Computed properties of CaMgCr4O8 (F-43m)

CaMgCr4O8 was derived from MgCr2O4 (I41/amd) by replacing 50% of the Mg by Ca in an ordered pattern.

The geometry is from PBEsol (VASP, 520 eV cutoff) under symmetry constraints. Single-point runs followed with r2SCAN (VASP). Values from the machine-learned potential MACE-MPA-0 follow a separate relaxation.

Computing times, on virtual CPUs of a shared server
Method | k-points | One run
PBEsol (VASP) | 6×6×6 | 4.6 min on 1 CPU
r2SCAN (VASP) | 6×6×6 | 6.7 min on 2 CPUs
MACE-MPA-0 | n/a | under 1 s on 1 CPU
One run is the wall time to compute the 14-atom cell from scratch, at fixed geometry with those k-points, plus any analysis of its bands, orbitals and charges, which differs between methods.

Bulk CaMgCr4O8 was computed with parallel spins. At its relaxed geometry under PBEsol, one antiparallel start ends about 35 meV per magnetic atom lower, so the moment, gap and stability given are not the ground state's.

Band gap (eV): PBEsol gives 0.76, r2SCAN gives 2.09
Formation energy (eV/atom): PBEsol gives −2.271
Spin moment per atom (μB): PBEsol gives 0.86, r2SCAN gives 0.86
Volume per atom (Å³): PBEsol gives 10.96, MACE-MPA-0 gives 11.56

In PBEsol the valence edge is mainly Cr d; the conduction edge is mainly Cr d.

At 0 K, MACE-MPA-0 finds no imaginary vibration at the zone centre. Its PBEsol energy of mixing from MgCr2O4 and CaCr2O4 in the Fd-3m structure is +13 meV/atom.

The crystal is cubic (F-43m). Its primitive cell in POSCAR format:
CaMgCr4O8
1.0
-4.9059 3.0042 1.7345
0 3.0042 5.2035
0 6.0085 0
O Ca Mg Cr
8 1 1 4
Direct
0.8628 0.4115 0.8628
0.3947 0.3947 0.816
0.4115 0.8628 0.8628
0.3947 0.3947 0.3947
0.3947 0.816 0.3947
0.8628 0.8628 0.8628
0.816 0.3947 0.3947
0.8628 0.8628 0.4115
0.25 0.25 0.25
0 0 0
0.6246 0.1263 0.6246
0.6246 0.6246 0.1263
0.1263 0.6246 0.6246
0.6246 0.6246 0.6246